Relaxed structures: Cu2Al3

In Cu2Al3, every Al atom was replaced by Ta or Pt. Each began in the structure of Cu2Al3, and the atoms and the lattice relaxed within its symmetry.

Cu2Al3 (P-3m1), relaxed in LAK (VASP):
{"group": "P-3m1", "cell": {"a": 4.137, "c": 5.027}, "sites": [["Al", "1a", 0, 0, 0], ["Al", "2d", "1/3", "2/3", 0.352], ["Cu", "2d", "1/3", "2/3", 0.8429]]}

Cu2Ta3 (P-3m1), unstable to distortion according to a learned potential, relaxed in PBEsol (VASP):
{"group": "P-3m1", "cell": {"a": 4.234, "c": 5.248}, "sites": [["Cu", "2d", "1/3", "2/3", 0.8536], ["Ta", "1a", 0, 0, 0], ["Ta", "2d", "1/3", "2/3", 0.3565]]}

Cu2Ta3 (P-3m1), unstable to distortion according to a learned potential, relaxed in LAK (VASP):
{"group": "P-3m1", "cell": {"a": 4.315, "c": 5.367}, "sites": [["Cu", "2d", "1/3", "2/3", 0.8558], ["Ta", "1a", 0, 0, 0], ["Ta", "2d", "1/3", "2/3", 0.3557]]}

Cu2Pt3 (P-3m1), relaxed in r2SCAN (VASP):
{"group": "P-3m1", "cell": {"a": 4.122, "c": 5.069}, "sites": [["Cu", "2d", "1/3", "2/3", 0.8429], ["Pt", "1a", 0, 0, 0], ["Pt", "2d", "1/3", "2/3", 0.3505]]}

Cu2Pt3 (P-3m1), relaxed in LAK (VASP):
{"group": "P-3m1", "cell": {"a": 4.196, "c": 5.16}, "sites": [["Cu", "2d", "1/3", "2/3", 0.8453], ["Pt", "1a", 0, 0, 0], ["Pt", "2d", "1/3", "2/3", 0.3509]]}

Cu2Pt3 (P-3m1), held on the lattice of Cu2Al3, relaxed in r2SCAN (VASP):
{"group": "P-3m1", "cell": {"a": 4.098, "c": 4.99}, "sites": [["Cu", "2d", "1/3", "2/3", 0.8436], ["Pt", "1a", 0, 0, 0], ["Pt", "2d", "1/3", "2/3", 0.3509]]}

Cu2Pt3 (P-3m1), held on the lattice of Cu2Al3, relaxed in PBEsol (VASP):
{"group": "P-3m1", "cell": {"a": 4.1, "c": 4.987}, "sites": [["Cu", "2d", "1/3", "2/3", 0.8437], ["Pt", "1a", 0, 0, 0], ["Pt", "2d", "1/3", "2/3", 0.3511]]}

Cu2Pt3 (P-3m1), held on the lattice of Cu2Al3, relaxed in LAK (VASP):
{"group": "P-3m1", "cell": {"a": 4.137, "c": 5.025}, "sites": [["Cu", "2d", "1/3", "2/3", 0.8451], ["Pt", "1a", 0, 0, 0], ["Pt", "2d", "1/3", "2/3", 0.3513]]}
